Crystal record: Zr2AgAl (Pmm2)

Zr2AgAl was modelled from Zr2AgIn (Pmm2) by replacing In by Al.

The geometry is from PBEsol (our DFT code, 420 eV cutoff) under symmetry constraints. Values from the machine-learned potential PET-MAD-S 1.6 follow a separate relaxation.

Computing times, on virtual CPUs of a shared AMD EPYC server
Method | k-points | One run
PBEsol (our DFT code) | 11×7×7 | 26 s on 1 CPU
r2SCAN (our DFT code) | 11×7×7 | 39 s on 1 CPU
TM (VASP) | 11×7×7 | not given
HSE06 (our DFT code) | 9×6×6 | 72 s on 2 CPUs
PET-MAD-S 1.6 | n/a | under 1 s on 1 CPU
One run is the wall time to compute the 4-atom cell from scratch, at fixed geometry with those k-points, plus any analysis of its bands, orbitals and charges, which differs between methods.

A machine-learned potential finds that this structure, once disturbed, distorts and gains at least 18 meV per atom. PBEsol: This metal's shear constants change too much with the k-mesh or smearing to give. The plasma energy is the unscreened one, from the bands' slopes on the Fermi surface, which was sampled on a fine grid of its own, and not on the k-mesh. It is not the plasmon's energy, which is shifted by transitions between bands. Among metals that have been measured, Drude fits to optical data mostly come within 10% of such values for simple and noble metals. They are up to about 40% lower for transition metals and their compounds, and lower still for strongly correlated ones. The mean over directions is a root mean square. The product ρλ of resistivity and mean free path follows from the Fermi surface alone, which was sampled on a fine grid of its own, and not on the k-mesh. It assumes one mean free path λ for all electrons, and gives neither ρ nor λ by itself. The smaller it is, the less resistivity a thin film's or wire's surfaces add. As a guide to real films it is rough: among metals that have been measured, fits to resistivity against thickness match it for some, and are larger for most, at times tenfold. The mean over directions is a harmonic one.

data_Zr2AgAl
_symmetry_space_group_name_H-M 'Pmm2'
_symmetry_Int_Tables_number 25
_cell_length_a 3.021
_cell_length_b 4.916
_cell_length_c 5.125
_cell_angle_alpha 90
_cell_angle_beta 90
_cell_angle_gamma 90
loop_
_atom_site_label
_atom_site_fract_x
_atom_site_fract_y
_atom_site_fract_z
Zr1 0 0 0.9899
Zr2 0 0.5 0.3718
Ag1 0.5 0 0.5142
Al1 0.5 0.5 0.8738

Property | Method and value
Formation energy (eV/atom) | PBEsol gives −0.252, PET-MAD-S 1.6 gives −0.235
Volume per atom (Å³) | PBEsol gives 19.03, PET-MAD-S 1.6 gives 19.55
Drude plasma energy (mean over directions), in eV | PBEsol gives 3.77
Resistivity times mean free path, ρλ (mean over directions), in 10⁻¹⁶ Ω m² | PBEsol gives 13.8

It has no band gap in PBEsol, and the states at the Fermi level are mainly Zr d. It has none in HSE06 either.

At 0 K, PET-MAD-S 1.6 finds it unstable against strain.